Relaxed structures: Ba2Ag2S2Se

Films of Ba2Ag2S2Se with (001) faces were cut to different thicknesses. Each has the bulk's composition, and bare surfaces. Indices refer to the conventional cell of the ordered crystal (C2/m). The in-plane lattice was held at the bulk's, and all atoms relaxed.

The (001) surface of Ba2Ag2S2Se (C2/m), 5.9 Å film, relaxed in HSE06:
7
Lattice="4.4549 0 0 -2.2274 7.5385 0 0 0 16.6709" pbc="T T F"
Ag 0 0.224 6.619
S 2.227 1.424 6.584
Ba 0 3.542 7.256
Se 2.227 5.644 8.335
Ba 2.227 0.208 9.415
S 0 2.326 10.087
Ag 2.227 3.526 10.052

The (001) surface of Ba2Ag2S2Se (C2/m), 5.9 Å film, relaxed in PBEsol:
7
Lattice="4.3873 0 0 -2.1937 7.3196 0 0 0 16.6709" pbc="T T F"
S 2.194 1.357 6.603
Ag 0 0.237 6.703
Ba 0 3.458 7.223
Se 2.194 5.48 8.335
Ba 2.194 0.183 9.448
Ag 2.194 3.404 9.968
S 0 2.284 10.068

The (001) surface of Ba2Ag2S2Se (C2/m), 5.9 Å film, relaxed in r2SCAN:
7
Lattice="4.4617 0 0 -2.2309 7.4463 0 0 0 16.6709" pbc="T T F"
S 2.231 1.386 6.572
Ag 0 0.233 6.651
Ba 0 3.512 7.224
Se 2.231 5.575 8.335
Ba 2.231 0.192 9.447
Ag 2.231 3.471 10.02
S 0 2.318 10.099

The (001) surface of Ba2Ag2S2Se (C2/m), 11.9 Å film, relaxed in HSE06:
14
Lattice="4.4549 0 0 -2.2274 7.5385 0 0 0 22.6091" pbc="T T F"
S 2.228 1.388 6.546
Ag 0 0.191 6.58
Ba 0 3.477 7.184
Se 2.228 5.571 8.235
Ba 2.228 0.069 9.437
S 0 2.35 10.09
Ag 2.228 3.585 10.07
Ag 2.228 5.809 12.539
S 0 7.044 12.519
Ba 0 1.787 13.172
Se 2.228 3.823 14.374
Ba 0 5.917 15.425
Ag 2.228 1.665 16.029
S 0 0.468 16.063

The (001) surface of Ba2Ag2S2Se (C2/m), 11.9 Å film, relaxed in PBEsol:
14
Lattice="4.3873 0 0 -2.1937 7.3196 0 0 0 22.6091" pbc="T T F"
S 2.194 1.362 6.597
Ag 0 0.232 6.719
Ba 0 3.437 7.219
Se 2.194 5.444 8.32
Ba 2.194 0.112 9.491
S 0 2.356 10.11
Ag 2.194 3.538 10.174
Ag 2.194 5.583 12.435
S 0 6.765 12.499
Ba 0 1.69 13.118
Se 2.194 3.677 14.289
Ba 0 5.684 15.39
Ag 2.194 1.57 15.89
S 0 0.44 16.012

The (001) surface of Ba2Ag2S2Se (C2/m), 11.9 Å film, relaxed in r2SCAN:
14
Lattice="4.4617 0 0 -2.2309 7.4463 0 0 0 22.6091" pbc="T T F"
S 2.231 1.409 6.528
Ag 0 0.249 6.621
Ba 0 3.508 7.177
Se 2.231 5.558 8.269
Ba 2.231 0.131 9.451
S 0 2.405 10.111
Ag 2.231 3.626 10.164
Ag 2.231 5.653 12.445
S 0 6.874 12.498
Ba 0 1.702 13.158
Se 2.231 3.721 14.34
Ba 0 5.771 15.432
Ag 2.231 1.584 15.988
S 0 0.424 16.081

The (001) surface of Ba2Ag2S2Se (C2/m), 17.8 Å film, relaxed in HSE06:
21
Lattice="4.4549 0 0 -2.2274 7.5385 0 0 0 28.5473" pbc="T T F"
Ag 0 0.156 6.526
S 2.228 1.352 6.491
Ba 0 3.441 7.126
Se 2.228 5.533 8.177
Ba 2.228 0.029 9.381
S 0 2.313 10.031
Ag 2.228 3.547 10.013
Ag 2.228 5.784 12.495
S 0 7.011 12.473
Ba 0 1.72 13.096
Se 2.228 3.75 14.274
Ba 0 5.78 15.451
S 0 0.488 16.074
Ag 2.228 1.716 16.052
Ag 2.228 3.953 18.534
S 0 5.187 18.516
Ba 2.228 7.47 19.166
Se 2.228 1.967 20.37
Ba 0 4.059 21.422
Ag 0 7.344 22.021
S 2.228 6.148 22.056

The (001) surface of Ba2Ag2S2Se (C2/m), 17.8 Å film, relaxed in PBEsol:
21
Lattice="4.3873 0 0 -2.1937 7.3196 0 0 0 28.5473" pbc="T T F"
S 2.194 1.328 6.59
Ag 0 0.196 6.712
Ba 0 3.403 7.217
Se 2.194 5.411 8.317
Ba 2.194 0.081 9.485
S 0 2.329 10.113
Ag 2.194 3.512 10.18
Ag 2.194 5.574 12.442
S 0 6.765 12.491
Ba 0 1.663 13.112
Se 2.194 3.641 14.274
Ba 0 5.619 15.436
S 0 0.517 16.056
Ag 2.194 1.708 16.105
Ag 2.194 3.77 18.367
S 0 4.953 18.434
Ba 2.194 7.201 19.063
Se 2.194 1.871 20.23
Ba 0 3.879 21.33
Ag 0 7.086 21.835
S 2.194 5.954 21.958

The (001) surface of Ba2Ag2S2Se (C2/m), 17.8 Å film, relaxed in r2SCAN:
21
Lattice="4.4617 0 0 -2.2309 7.4463 0 0 0 28.5473" pbc="T T F"
S 2.231 1.407 6.483
Ag 0 0.245 6.577
Ba 0 3.505 7.135
Se 2.231 5.555 8.226
Ba 2.231 0.129 9.406
S 0 2.406 10.072
Ag 2.231 3.628 10.128
Ag 2.231 5.668 12.406
S 0 6.893 12.453
Ba 0 1.693 13.108
Se 2.231 3.704 14.274
Ba 0 5.715 15.439
S 0 0.515 16.094
Ag 2.231 1.74 16.141
Ag 2.231 3.781 18.419
S 0 5.002 18.475
Ba 2.231 7.279 19.141
Se 2.231 1.853 20.321
Ba 0 3.903 21.412
Ag 0 7.163 21.971
S 2.231 6.001 22.064
